Computed properties of SrHfS3 (I4/mcm)

This crystal was derived from SrHfO3 (I4/mcm) by replacing O by S.

How was it computed?
HSE06: hybrid DFT (VASP), gave the structure
r2SCAN: meta-GGA DFT (VASP), relaxed for itself
MS0: meta-GGA DFT (VASP), relaxed for itself

Computing times, on virtual CPUs of a shared Intel Xeon server
Method | k-points | One run
HSE06 (VASP) | 3×3×3 | 6.5 min on 16 CPUs
r2SCAN (VASP) | 5×5×5 | 5 min on 1 CPU
MS0 (VASP) | 5×5×5 | 4 min on 2 CPUs
DD-RSH-CAM (VASP) | 3×3×3 | 4.2 min on 16 CPUs
One run is the wall time to compute the 10-atom cell from scratch, at fixed geometry with those k-points, plus any analysis of its bands, orbitals and charges, which differs between methods. One run of DD-RSH-CAM (VASP) leaves out the run for its permittivity. Semilocal runs correct the energies, forces and stresses of HSE06 (VASP) for a coarse k-mesh, and a single run's time leaves them out.

A machine-learned potential finds that this structure, once disturbed, distorts and gains at least 45 meV per atom. The formation energy's elemental references include the S8 molecule. MS0 is the first meta-GGA “made simple”. MS0 typically makes a semiconductor's gap 0.6 eV too narrow. The HSE06 k-mesh is coarse, which can put its gap about 0.05 eV off.

Where are the atoms?
The crystal is tetragonal (I4/mcm). Its primitive cell in fractional coordinates:
a, b, c = 6.961, 6.961, 6.961 Å; α, β, γ = 121.52°, 121.52°, 87.39°
S 0.25 0.25 0
S 0.75 0.75 0
S 0.6788 0.1788 0.8576
S 0.3212 0.8212 0.1424
S 0.1788 0.3212 0.5
S 0.8212 0.6788 0.5
Sr 0.75 0.25 0.5
Sr 0.25 0.75 0.5
Hf 0 0 0
Hf 0.5 0.5 0

What does the calculation predict?
Band gap (eV): HSE06 gives 2.05, r2SCAN gives 1.59, MS0 gives 1.62
Formation energy (eV/atom): HSE06 gives −1.931, r2SCAN gives −2.062, MS0 gives −1.910
Volume per atom (Å³): HSE06 gives 23.28, r2SCAN gives 23.39, MS0 gives 23.50
Harmonic-mean electron mass (m_e): r2SCAN gives 0.372, MS0 gives 0.376

In HSE06 the gap is indirect; the valence edge is mainly S p. LDA in the program GPAW disagrees on the band gap, giving 0.92 eV. PBEsol in the program VASP disagrees on the band gap, giving 1.07 eV.

What has been measured?
A sample of this composition has been made, with a cell that fits Pnma (Reddy et al., 2026).

What is known of its stability?
At 0 K, PBEsol in the program VASP finds it unstable, with imaginary vibration at the zone centre (down to 54i cm⁻¹).